Trigonal W2CuCS2 from first principles

This crystal was modelled from Nb2CuCS2 (P3m1) by replacing Nb by W.

The geometry is from r2SCAN (our DFT code, 500 eV cutoff) under symmetry constraints. Values from the hybrid HSE06 (our DFT code) follow a separate relaxation.

Computing times, on virtual CPUs of a shared AMD EPYC server
Method | k-points | One run
r2SCAN (our DFT code) | 13×13×4 | 61 s on 1 CPU
TPSS (VASP) | 13×13×4 | not given
TM (VASP) | 13×13×4 | not given
HSE06 (our DFT code) | 11×11×3 | 45 s on 4 CPUs
HSE12s (our DFT code) | 11×11×3 | 50 s on 4 CPUs
One run is the wall time to compute the 6-atom cell from scratch, at fixed geometry with those k-points, plus any analysis of its bands, orbitals and charges, which differs between methods.

The formation energy's elemental references include diamond-cubic C and the S8 molecule. The plasma energy is the unscreened one, from the bands' slopes on the Fermi surface, which was sampled on a fine grid of its own, and not on the k-mesh. It is not the plasmon's energy, which is shifted by transitions between bands. Among metals that have been measured, Drude fits to optical data mostly come within 10% of such values for simple and noble metals. They are up to about 40% lower for transition metals and their compounds, and lower still for strongly correlated ones. The mean over directions is a root mean square, and can be far from the value in any one direction: here the values in the basal plane and along c differ by a factor of up to 1.9. Spin-orbit coupling can matter with W: in tests on metals with 5d elements, it lowered the plasma energy by 5% typically and 17% at most. The product ρλ of resistivity and mean free path follows from the Fermi surface alone, which was sampled on a fine grid of its own, and not on the k-mesh. It assumes one mean free path λ for all electrons, and gives neither ρ nor λ by itself. The smaller it is, the less resistivity a thin film's or wire's surfaces add. As a guide to real films it is rough: among metals that have been measured, fits to resistivity against thickness match it for some, and are larger for most, at times tenfold. The mean over directions is a harmonic one, and can be far from the value in any one direction: here the values in the basal plane and along c differ by a factor of up to 3.1. Spin-orbit coupling can matter with W: in tests on W and Pt, it raised ρλ by 10 to 25%. HSE06 tends to make a metal's bands too wide and its moments too large, so a GGA is often nearer to measurement.

The crystal is trigonal, P3m1 (No. 156), with a = 3.382 Å, c = 8.656 Å. Its sites are C 1c (2/3, 1/3, 0.447); S 1a (0, 0, 0.749), 1b (1/3, 2/3, 0.146); Cu 1a (0, 0, 0.002); W 1a (0, 0, 0.347), 1b (1/3, 2/3, 0.569).

At 0 K, PBEsol in our DFT code finds it unstable against strain.

Property | r2SCAN | HSE06
Formation energy (eV/atom) | −0.219 | −0.178
Volume per atom (Å³) | 14.29 | 14.24
Drude plasma energy (mean over directions), in eV | 3.00 | n/a
Resistivity times mean free path, ρλ (mean over directions), in 10⁻¹⁶ Ω m² | 16.2 | n/a

It has no band gap in r2SCAN, and the states at the Fermi level are mainly W d. It has none in HSE06 or HSE12s either.